Relaxed structures: MoGeSi

Films of MoGeSi with (010) faces were cut to different thicknesses. Each has the bulk's composition, and bare surfaces. Indices refer to the conventional cell of the ordered crystal (Fdd2). The in-plane lattice was held at the bulk's, and all atoms relaxed.

MoGeSi (Fdd2), relaxed in PBEsol (GPAW):
{"group": "Fdd2", "cell": {"a": 4.678, "b": 8.83, "c": 8.175}, "sites": [["Ge", "8a", 0, 0, 0.0868], ["Mo", "8a", 0, 0, 0.7471], ["Si", "8a", 0, 0, 0.416]]}

The (010) surface of MoGeSi (Fdd2), 4.4 Å film, relaxed in r2SCAN (VASP):
6
Lattice="4.7644 0.023 0 -2.3303 4.0728 0 0 0 15.2073" pbc="T T F"
Ge -0.626 2.391 6.358
Mo 1.807 1.033 6.562
Si 1.888 3.738 6.579
Si 0.671 1.69 8.628
Mo -1.741 3.058 8.645
Ge 2.921 0.366 8.849

The (010) surface of MoGeSi (Fdd2), 4.4 Å film, relaxed in PBEsol (GPAW):
6
Lattice="4.7092 -0.0004 0 -2.3232 4.0604 0 0 0 15.2073" pbc="T T F"
Ge -0.61 2.383 6.352
Si 1.833 3.706 6.545
Mo 1.775 1.016 6.578
Mo -1.741 3.047 8.629
Si 0.64 1.676 8.662
Ge 2.906 0.353 8.856

The (010) surface of MoGeSi (Fdd2), 6.6 Å film, relaxed in r2SCAN (VASP):
9
Lattice="4.7644 0.023 0 -2.3303 4.0728 0 0 0 17.4146" pbc="T T F"
Ge -0.625 2.442 6.359
Si 1.889 3.71 6.502
Mo 1.77 1.064 6.671
Ge 3.056 0.397 8.707
Si 0.541 1.661 8.707
Mo -1.742 3.058 8.707
Mo 0.649 3.023 10.744
Si 2.991 1.785 10.913
Ge 0.624 0.26 11.056

The (010) surface of MoGeSi (Fdd2), 6.6 Å film, relaxed in PBEsol (GPAW):
9
Lattice="4.7092 -0.0004 0 -2.3232 4.0604 0 0 0 17.4146" pbc="T T F"
Ge -0.615 2.426 6.357
Si 1.838 3.683 6.491
Mo 1.748 1.045 6.662
Ge 3.005 0.372 8.707
Si 0.539 1.656 8.707
Mo -1.74 3.047 8.707
Mo 0.625 3.007 10.752
Si 2.945 1.749 10.924
Ge 0.618 0.271 11.058

The (010) surface of MoGeSi (Fdd2), 8.8 Å film, relaxed in r2SCAN (VASP):
12
Lattice="4.7644 0.023 0 -2.3303 4.0728 0 0 0 19.622" pbc="T T F"
Ge -0.65 2.438 6.299
Si 1.918 3.697 6.505
Mo 1.777 1.052 6.711
Ge 3.086 0.363 8.711
Si 0.515 1.707 8.668
Mo -1.726 3.019 8.764
Ge 0.704 0.352 10.911
Mo 0.656 3.03 10.858
Si 2.897 1.718 10.954
Mo 4.16 1.063 12.911
Si -0.464 3.686 13.117
Ge 1.732 2.45 13.323

The (010) surface of MoGeSi (Fdd2), 8.8 Å film, relaxed in PBEsol (GPAW):
12
Lattice="4.7092 -0.0004 0 -2.3232 4.0604 0 0 0 19.622" pbc="T T F"
Ge -0.639 2.423 6.301
Si 1.866 3.669 6.495
Mo 1.754 1.031 6.7
Ge 3.031 0.344 8.712
Si 0.517 1.7 8.668
Mo 2.985 3.012 8.76
Ge 0.676 0.344 10.91
Mo 0.63 3.012 10.862
Si 2.871 1.7 10.953
Mo 4.109 1.031 12.922
Si -0.489 3.67 13.127
Ge 1.715 2.423 13.321

The (010) surface of MoGeSi (Fdd2), 11.0 Å film, relaxed in r2SCAN (VASP):
15
Lattice="4.7644 0.023 0 -2.3303 4.0728 0 0 0 21.8293" pbc="T T F"
Ge -0.657 2.458 6.305
Si 1.914 3.707 6.501
Mo 1.758 1.07 6.721
Ge 3.072 0.36 8.698
Si 0.5 1.735 8.674
Mo 3.022 3.057 8.791
Ge 0.684 0.391 10.915
Si 2.952 1.689 10.915
Mo 0.634 3.066 10.915
Mo 4.167 1.057 13.038
Ge 1.867 2.466 13.131
Si -0.582 3.624 13.155
Mo 1.813 0.974 15.108
Si 1.835 3.845 15.329
Ge -0.544 2.261 15.524

The (010) surface of MoGeSi (Fdd2), 11.0 Å film, relaxed in PBEsol (GPAW):
15
Lattice="4.7092 -0.0004 0 -2.3232 4.0604 0 0 0 21.8293" pbc="T T F"
Ge -0.649 2.438 6.308
Si 1.864 3.677 6.489
Mo 1.737 1.046 6.701
Ge 3.017 0.342 8.696
Si 0.506 1.722 8.671
Mo 2.97 3.027 8.783
Ge 0.66 0.378 10.915
Si 2.925 1.673 10.915
Mo 0.613 3.045 10.915
Mo 4.115 1.027 13.046
Ge 1.824 2.428 13.133
Si -0.582 3.624 13.158
Mo 1.782 0.968 15.128
Si 1.791 3.804 15.34
Ge -0.55 2.265 15.522
